Relaxed structures: La2NiAgZn

Films of La2NiAgZn with (010) faces were cut to different thicknesses. Each has the bulk's composition, and bare surfaces. Indices refer to the conventional cell of the ordered crystal (P21/m). The in-plane lattice was held at the bulk's, and all atoms relaxed.

The (010) surface of La2NiAgZn (P21/m), 4.5 Å film, relaxed in r2SCAN:
10
Lattice="7.5916 -0.0333 0 -2.7777 6.8326 0 0 0 15.238" pbc="T T F"
La 2.49 6.132 6.417
La -1.45 4.778 6.516
Ag 3.883 2.221 6.585
Zn 1.274 2.916 6.609
Ni 0.71 0.649 6.953
Ni 4.104 6.151 8.285
Zn 3.54 3.883 8.629
La 6.264 2.021 8.722
Ag 0.931 4.578 8.653
La 2.324 0.667 8.821

The (010) surface of La2NiAgZn (P21/m), 4.5 Å film, relaxed in PBEsol:
10
Lattice="7.4348 -0.0006 0 -2.6912 6.7527 0 0 0 15.238" pbc="T T F"
La -1.432 4.74 6.525
La 2.467 6.053 6.462
Ag 3.864 2.206 6.578
Zn 1.282 2.928 6.607
Ni 0.609 0.692 6.896
Ni 4.134 6.06 8.342
Zn 3.461 3.825 8.631
La 6.176 2.013 8.713
Ag 0.879 4.547 8.66
La 2.277 0.699 8.776

The (010) surface of La2NiAgZn (P21/m), 6.7 Å film, relaxed in r2SCAN:
15
Lattice="7.5916 -0.0333 0 -2.7777 6.8326 0 0 0 17.4759" pbc="T T F"
Ag 3.856 2.376 6.516
Zn 1.235 2.88 6.535
La -1.577 4.862 6.548
La 2.595 6.027 6.529
Ni 0.34 0.602 6.74
La 2.295 0.768 8.738
La 6.425 1.94 8.738
Zn 3.529 3.878 8.738
Ag 0.801 4.562 8.738
Ni 4.456 6.056 8.738
Ni 0.34 0.602 10.736
Zn 1.235 2.88 10.941
La -1.577 4.862 10.928
La 2.595 6.027 10.947
Ag 3.856 2.376 10.96

The (010) surface of La2NiAgZn (P21/m), 6.7 Å film, relaxed in PBEsol:
15
Lattice="7.4348 -0.0006 0 -2.6912 6.7527 0 0 0 17.4759" pbc="T T F"
Ag 3.824 2.344 6.531
Zn 1.23 2.871 6.57
La -1.522 4.795 6.584
La 2.548 5.984 6.568
Ni 0.315 0.61 6.757
La 2.276 0.785 8.738
La 6.28 1.961 8.738
Zn 3.453 3.838 8.738
Ag 0.785 4.521 8.738
Ni 4.41 6.006 8.738
Ni 0.315 0.61 10.719
Ag 3.824 2.344 10.945
Zn 1.23 2.871 10.906
La -1.522 4.795 10.892
La 2.548 5.984 10.908

The (010) surface of La2NiAgZn (P21/m), 9.0 Å film, relaxed in r2SCAN:
20
Lattice="7.5916 -0.0333 0 -2.7777 6.8326 0 0 0 19.7139" pbc="T T F"
Ag 3.828 2.422 6.521
Zn 1.188 2.857 6.477
La -1.611 4.87 6.539
La 2.624 5.979 6.543
Ni 0.318 0.59 6.741
Ag 0.814 4.512 8.627
La 6.438 1.932 8.741
Ni 4.472 6.056 8.75
La 2.268 0.79 8.774
Zn 3.549 3.821 8.828
Zn 1.265 2.978 10.886
La 2.546 6.01 10.94
Ni 0.342 0.743 10.964
La -1.624 4.867 10.973
Ag 4 2.287 11.087
Ni 4.496 6.209 12.973
La 2.19 0.821 13.171
La 6.425 1.93 13.175
Zn 3.626 3.943 13.237
Ag 0.986 4.378 13.193

The (010) surface of La2NiAgZn (P21/m), 9.0 Å film, relaxed in PBEsol:
20
Lattice="7.4348 -0.0006 0 -2.6912 6.7527 0 0 0 19.7139" pbc="T T F"
Zn 1.195 2.843 6.528
Ag 3.806 2.376 6.559
La -1.553 4.794 6.583
La 2.571 5.949 6.598
Ni 0.302 0.592 6.769
Ag 0.8 4.478 8.655
La 2.245 0.785 8.782
La 6.301 1.96 8.756
Zn 3.474 3.792 8.832
Ni 4.419 6.017 8.771
Ni 0.324 0.735 10.943
Zn 1.27 2.96 10.882
La 2.499 5.968 10.932
La -1.558 4.792 10.958
Ag 3.943 2.274 11.059
Ni 4.442 6.16 12.944
La 2.173 0.803 13.115
La 6.296 1.958 13.131
Zn 3.548 3.909 13.186
Ag 0.937 4.376 13.155
